Computed properties of Sc3ZnGa3Ge2 (P-62m)

The starting structure is a calculated one from the Alexandria database (agm002354807).

How was it computed?
r2SCAN: meta-GGA DFT (our DFT code), gave the structure
PBEsol: plane-wave DFT (our DFT code), relaxed for itself

Computing times, on virtual CPUs of a shared Intel Xeon server
Method | k-points | One run
r2SCAN (our DFT code) | 5×5×8 | 71 s on 1 CPU
PBEsol (our DFT code) | 5×5×8 | 39 s on 1 CPU
OFR2 (VASP) | 5×5×8 | not given
rSCAN (GPAW) | 5×5×8 | not given
HSE06 (our DFT code) | 5×5×8 | 83 s on 6 CPUs
HSE12 (our DFT code) | 5×5×8 | 85 s on 6 CPUs
One run is the wall time to compute the 9-atom cell from scratch, at fixed geometry with those k-points, plus any analysis of its bands, orbitals and charges, which differs between methods.

The resistivity is only the part that phonons cause in a perfect, ordered crystal, by the Boltzmann equation with harmonic phonons and no thermal expansion. In tests, half of 74 compounds measured 1.1 to 2 times r2SCAN's value, or 1.2 to 2.1 times PBEsol's, in part from their defects. A quarter measured more, carbides often several times as much, and a few about a third less than was computed. The mean over directions is the inverse of the mean conductivity, and is near a polycrystal's value.

Where are the atoms?
data_Sc3ZnGa3Ge2
_symmetry_space_group_name_H-M 'P-62m'
_symmetry_Int_Tables_number 189
_cell_length_a 6.832
_cell_length_b 6.832
_cell_length_c 3.91
_cell_angle_alpha 90
_cell_angle_beta 90
_cell_angle_gamma 120
loop_
_atom_site_label
_atom_site_fract_x
_atom_site_fract_y
_atom_site_fract_z
Sc1 0 0.6028 0
Zn1 0 0 0
Ga1 0 0.2499 0.5
Ge1 0.3333 0.6667 0.5

What does the calculation predict?
Property | Method and value
Formation energy (eV/atom) | r2SCAN gives −0.593, PBEsol gives −0.602
Volume per atom (Å³) | r2SCAN gives 17.56, PBEsol gives 17.20
Resistivity from phonons at 300 K (mean over directions), in μΩ cm | r2SCAN gives 47.4, PBEsol gives 47.2
Bulk modulus (GPa) | PBEsol gives 91

It has no band gap in r2SCAN, and the states at the Fermi level are mainly Sc d. It has none in HSE06 or HSE12 either.

What is known of its stability?
At 0 K, r2SCAN finds no imaginary vibration in a supercell of 108 atoms.